In4GaSb2P3 (Cm)

This crystal was built from In4GaP5 (Imm2; itself made from InP by substitution) by replacing 40% of the P by Sb in an ordered pattern.

PBEsol: plane-wave DFT (VASP), gave the structure
PET-OMAD-S: machine-learned potential, relaxed for itself

Computing times, on virtual CPUs of a shared server
Method | k-points | One run
PBEsol (VASP) | 7×7×7 | 3.3 min on 8 CPUs
PET-OMAD-S | n/a | under 1 s on 1 CPU
One run is the wall time to compute the 10-atom cell from scratch, at fixed geometry with those k-points, plus any analysis of its bands, orbitals and charges, which differs between methods.

The formation energy's elemental references include orthorhombic P.

The crystal is monoclinic (Cm). Its primitive cell in POSCAR format:
In4GaSb2P3
1.0
-4.259 0 0
0 -0.0161 -6.0373
2.1295 -10.7228 -3.047
Sb P Ga In
2 3 1 4
Direct
0.6951 0.0661 0.3901
0.9104 0.8476 0.8208
0.3002 0.4514 0.6004
0.5014 0.223 0.0028
0.0939 0.6679 0.1878
0.0096 0.0075 0.0192
0.4024 0.5643 0.8048
0.5864 0.4351 0.1729
0.1981 0.7734 0.3961
0.8025 0.2137 0.605

Ga has 3 P at 2.37 to 2.48 and 1 Sb at 2.65 Å.

At 0 K, PET-OMAD-S finds no imaginary vibration in a supercell of 80 atoms. Its PBEsol energy of mixing from In4GaP5 and In4GaSb5 in the Imm2 structure is +44 meV/atom.

Property | Method and value
Formation energy (eV/atom) | PBEsol gives −0.128, PET-OMAD-S gives −0.133
Volume per atom (Å³) | PBEsol gives 27.55, PET-OMAD-S gives 27.50
Bulk modulus (GPa) | PET-OMAD-S gives 54

It has no band gap in PBEsol.